Orthorhombic V2NbCN2 from first principles

This crystal was modelled from Ta2NbCN2 (Amm2; itself made from TaN by substitution) by replacing Ta by V.

Method
We optimised the atoms and lattice with plane-wave r2SCAN in VASP, keeping the symmetry. For comparison we relaxed it with PBEsol (Quantum ESPRESSO) and the machine-learned potential PET-MAD-S 1.6.

Computing times, on virtual CPUs of a shared Intel Xeon server
Method | k-points | One run
r2SCAN (VASP) | 13×9×9 | not given
r2SCAN (GPAW) | 13×9×9 | 4.1 min on 8 CPUs
PBEsol (Quantum ESPRESSO) | 13×9×9 | not given
PET-MAD-S 1.6 | n/a | under 1 s on 1 CPU
One run is the wall time to compute the 6-atom cell from scratch, at fixed geometry with those k-points, plus any analysis of its bands, orbitals and charges, which differs between methods.

The formation energy's elemental references include diamond-cubic C. The density of states is a broadened average over interpolated bands, and can be 20% or more from the value at the Fermi level itself.

Structure
{"space_group": "Amm2 (No. 38)", "abc_angstrom": [2.731, 8.8, 4.997], "angles": [90, 90, 90], "sites": [["C", "2a", 0, 0, 0.4073], ["N", "4d", 0, 0.2981, 0.2996], ["Nb", "2a", 0, 0, 0.9924], ["V", "4e", 0.5, 0.3328, 0.0006]]}

Properties
Method | Formation energy (eV/atom) | Volume per atom (Å³) | Bulk modulus (GPa) | Density of states within 0.4 eV of E_F (states/eV per atom)
r2SCAN | −0.850 | 10.01 | n/a | 0.35
PBEsol | −0.831 | 9.77 | n/a | 0.37
PET-MAD-S 1.6 | −0.815 | 10.02 | 245 | n/a

It has no band gap in r2SCAN, and the states at the Fermi level are mainly V d.

Stability
At 0 K, PET-MAD-S 1.6 finds no imaginary vibration at the zone centre.